Relaxed structures: In2PBi

Films of In2PBi with (110) faces were cut to different thicknesses. Each has the bulk's composition, and bare surfaces. The in-plane lattice was held at the bulk's, and all atoms relaxed.

In2PBi (I-42d), relaxed in r2SCAN+SOC (our DFT code):
{"group": "I-42d", "cell": {"a": 6.346, "c": 12.505}, "sites": [["Bi", "4a", 0, 0, 0], ["In", "8d", 0.2073, 0.75, 0.625], ["P", "4b", 0, 0, 0.5]]}

In2PBi (I-42d), relaxed in LDA (CP2K):
{"group": "I-42d", "cell": {"a": 6.248, "c": 12.333}, "sites": [["Bi", "4a", 0, 0, 0], ["In", "8d", 0.2084, 0.75, 0.625], ["P", "4b", 0, 0, 0.5]]}

The (110) surface of In2PBi (I-42d), 4.5 Å film, relaxed in r2SCAN (our DFT code):
8
Lattice="7.6914 -0.0066 0 -2.454 7.2895 0 0 0 15.6172" pbc="T T F"
Bi -1.039 3.516 6.107
P 1.594 7.136 6.693
In 6.206 0.963 7.457
In 1.178 4.774 7.513
In 5.024 4.771 8.104
In 2.36 0.967 8.16
P -2.252 7.139 8.924
Bi 2.807 3.513 9.51

The (110) surface of In2PBi (I-42d), 4.5 Å film, relaxed in PBEsol (our DFT code):
8
Lattice="7.6458 -0.0004 0 -2.4336 7.2482 0 0 0 15.6172" pbc="T T F"
Bi -1.024 3.493 6.112
P 1.59 7.098 6.676
In 6.166 0.963 7.468
In 1.172 4.754 7.525
In 2.343 0.964 8.15
In 4.994 4.753 8.092
P -2.233 7.098 8.941
Bi 2.799 3.492 9.506

The (110) surface of In2PBi (I-42d), 4.5 Å film, relaxed in r2SCAN+SOC (our DFT code):
8
Lattice="7.6979 -0.0104 0 -2.4596 7.2944 0 0 0 15.6172" pbc="T T F"
Bi -1.036 3.514 6.1
P 1.588 7.141 6.692
In 6.202 0.961 7.465
In 1.183 4.779 7.515
In 5.032 4.774 8.102
In 2.353 0.966 8.152
P -2.261 7.146 8.925
Bi 2.812 3.509 9.517

The (110) surface of In2PBi (I-42d), 4.5 Å film, relaxed in LDA (CP2K):
8
Lattice="7.5838 -0.0117 0 -2.4245 7.1859 0 0 0 15.6172" pbc="T T F"
Bi -1.025 3.463 6.141
P 1.568 7.033 6.673
In 6.119 0.947 7.472
In 1.155 4.705 7.522
In 2.327 0.953 8.145
In 4.947 4.699 8.096
P -2.224 7.039 8.944
Bi 2.767 3.457 9.476

The (110) surface of In2PBi (I-42d), 6.7 Å film, relaxed in r2SCAN (our DFT code):
12
Lattice="7.6914 -0.0066 0 -2.454 7.2895 0 0 0 17.8491" pbc="T T F"
Bi 6.336 3.662 6.243
P 3.882 0 6.63
In 1.18 4.807 6.997
In 6.206 0.898 7.191
In 2.717 0.579 8.869
Bi 2.838 3.484 8.925
P -2.279 7.163 8.925
In 5.554 4.523 8.98
In 6.361 1.114 10.658
In 1.056 4.634 10.852
P 6.473 3.602 11.219
Bi 3.782 0.111 11.606

The (110) surface of In2PBi (I-42d), 6.7 Å film, relaxed in PBEsol (our DFT code):
12
Lattice="7.6458 -0.0004 0 -2.4336 7.2482 0 0 0 17.8491" pbc="T T F"
Bi 6.279 3.646 6.294
P 1.411 7.241 6.589
In 1.173 4.773 7.026
In 6.143 0.885 7.215
In 2.708 0.551 8.829
Bi 2.848 3.45 8.925
P -2.258 7.122 8.925
In 5.551 4.505 9.02
In 6.328 1.142 10.634
In 1.06 4.617 10.823
P -1.204 3.606 11.26
Bi 3.754 0.134 11.555

The (110) surface of In2PBi (I-42d), 6.7 Å film, relaxed in r2SCAN+SOC (our DFT code):
12
Lattice="7.6979 -0.0104 0 -2.4596 7.2944 0 0 0 17.8491" pbc="T T F"
Bi 6.339 3.664 6.241
P 3.885 0.002 6.625
In 1.182 4.815 6.998
In 6.21 0.892 7.19
In 2.717 0.572 8.86
Bi 2.842 3.482 8.925
P -2.284 7.168 8.925
In 5.561 4.526 8.989
In 6.369 1.113 10.66
In 1.05 4.631 10.851
P 6.473 3.6 11.224
Bi 3.782 0.109 11.608

The (110) surface of In2PBi (I-42d), 6.7 Å film, relaxed in LDA (CP2K):
12
Lattice="7.5838 -0.0117 0 -2.4245 7.1859 0 0 0 17.8491" pbc="T T F"
Bi 6.225 3.601 6.321
P 3.82 0.005 6.604
In 1.151 4.737 7.036
In 6.113 0.87 7.23
In 2.697 0.56 8.835
Bi 2.798 3.43 8.925
P -2.236 7.05 8.925
In 5.486 4.439 9.014
In 6.28 1.102 10.619
In 1.035 4.575 10.813
P 6.371 3.551 11.245
Bi 3.726 0.126 11.528

The (110) surface of In2PBi (I-42d), 8.9 Å film, relaxed in r2SCAN (our DFT code):
16
Lattice="7.6914 -0.0066 0 -2.454 7.2895 0 0 0 20.0811" pbc="T T F"
Bi 6.338 3.668 6.321
P 1.454 7.268 6.472
In 1.166 4.847 7.126
In 6.11 0.932 7.334
In 2.565 0.723 8.522
P -2.319 7.205 8.946
In 5.499 4.578 8.969
Bi 2.757 3.551 9.104
Bi 1.53 7.196 10.978
In 6.726 0.934 11.112
P -1.092 3.56 11.135
In 1.338 4.368 11.559
In 4.883 4.577 12.747
In 2.393 1.203 12.955
P 2.681 3.623 13.609
Bi 7.565 0.023 13.76

The (110) surface of In2PBi (I-42d), 8.9 Å film, relaxed in PBEsol (our DFT code):
16
Lattice="7.6458 -0.0004 0 -2.4336 7.2482 0 0 0 20.0811" pbc="T T F"
Bi 6.3 3.659 6.365
P 1.453 7.211 6.446
In 1.165 4.819 7.194
In 6.047 0.936 7.366
In 2.545 0.725 8.475
P -2.295 7.17 8.94
In 5.483 4.571 8.997
Bi 2.756 3.523 9.167
Bi 1.539 7.148 10.914
In 6.7 0.947 11.084
P -1.078 3.546 11.141
In 1.328 4.35 11.606
In 4.831 4.56 12.715
In 2.381 1.195 12.887
P 2.67 3.587 13.635
Bi 7.517 0.035 13.716

The (110) surface of In2PBi (I-42d), 8.9 Å film, relaxed in r2SCAN+SOC (our DFT code):
16
Lattice="7.6979 -0.0104 0 -2.4596 7.2944 0 0 0 20.0811" pbc="T T F"
Bi 6.344 3.662 6.309
P 1.447 7.275 6.473
In 1.168 4.852 7.124
In 6.112 0.924 7.335
In 2.561 0.728 8.517
P -2.326 7.206 8.945
In 5.509 4.575 8.966
Bi 2.758 3.555 9.108
Bi 1.528 7.202 10.973
In 6.739 0.928 11.115
P -1.096 3.559 11.136
In 1.331 4.375 11.564
In 4.882 4.572 12.746
In 2.398 1.205 12.957
P 2.676 3.627 13.608
Bi 7.574 0.015 13.772

The (110) surface of In2PBi (I-42d), 8.9 Å film, relaxed in LDA (CP2K):
16
Lattice="7.5838 -0.0117 0 -2.4245 7.1859 0 0 0 20.0811" pbc="T T F"
Bi 6.236 3.614 6.398
P 1.428 7.163 6.483
In 1.138 4.778 7.189
In 6.02 0.915 7.378
In 2.542 0.71 8.526
In 5.417 4.509 9.003
P -2.281 7.101 8.956
Bi 2.716 3.495 9.134
Bi 1.504 7.088 10.947
In 6.629 0.916 11.078
P -1.069 3.508 11.125
In 1.33 4.303 11.555
In 4.808 4.508 12.703
In 2.35 1.185 12.892
P 2.641 3.57 13.598
Bi 7.448 0.021 13.683
